Tetragonal RbSrAs from first principles

The starting structure is a calculated one, made by putting other elements into a structure from the Materials Project or the Crystallography Open Database and relaxing it with the learned potential PET-OMat.

How was it computed?
The geometry is from HSE06 (VASP, 450 eV cutoff) under symmetry constraints. Single-point runs followed with all-electron WC+SOC (FLEUR). Values from r2SCAN (VASP) and the machine-learned potential PET-OMat-S follow a separate relaxation.

Computing times, on virtual CPUs of a shared Intel Xeon server
Method | k-points | One run
HSE06 (VASP) | 4×4×3 | not given
r2SCAN (VASP) | 5×5×3 | not given
WC+SOC (FLEUR) | 5×5×3 | 9.1 min on 1 CPU
HLE17 (VASP) | 5×5×3 | not given
rSCAN (GPAW) | 5×5×3 | not given
DD-RSH-CAM (VASP) | 3×3×2 | not given
PET-OMat-S | n/a | under 1 s on 1 CPU
One run is the wall time to compute the 6-atom cell from scratch, at fixed geometry with those k-points, plus any analysis of its bands, orbitals and charges, which differs between methods. One run of DD-RSH-CAM (VASP) leaves out the run for its permittivity. Semilocal runs correct the energies, forces and stresses of HSE06 (VASP) for a coarse k-mesh, and a single run's time leaves them out.

Where are the atoms?
The crystal is tetragonal (P4/nmm). Its primitive cell in fractional coordinates:
a, b, c = 5.463, 5.463, 8.011 Å; α, β, γ = 90°, 90°, 90°
As 0.5 0 0.8107
As 0 0.5 0.1893
Rb 0.5 0 0.3827
Rb 0 0.5 0.6173
Sr 0 0 0
Sr 0.5 0.5 0

What does the calculation predict?
Property | Method and value
Band gap (eV) | HSE06 gives 1.46, r2SCAN gives 1.30, WC+SOC gives 0.74
Formation energy (eV/atom) | HSE06 gives −0.882, r2SCAN gives −0.979, PET-OMat-S gives −0.777
Volume per atom (Å³) | HSE06 gives 39.84, r2SCAN gives 39.72, PET-OMat-S gives 40.58
Bulk modulus (GPa) | PET-OMat-S gives 17
Harmonic-mean electron mass (m_e) | r2SCAN gives 0.248
Harmonic-mean hole mass (m_e) | r2SCAN gives 0.96
Shear modulus (GPa) | PET-OMat-S gives 7

In HSE06 the gap is indirect; the valence edge is mainly As p; the conduction edge is mainly As s and Rb s. HLE17 in the program VASP disagrees on the harmonic-mean hole mass, giving 1.22 m_e.

What is known of its stability?
At 0 K, PBEsol in the program VASP finds a vibration that is very soft or unstable, though WC in the program GPAW finds no imaginary vibration at the zone centre.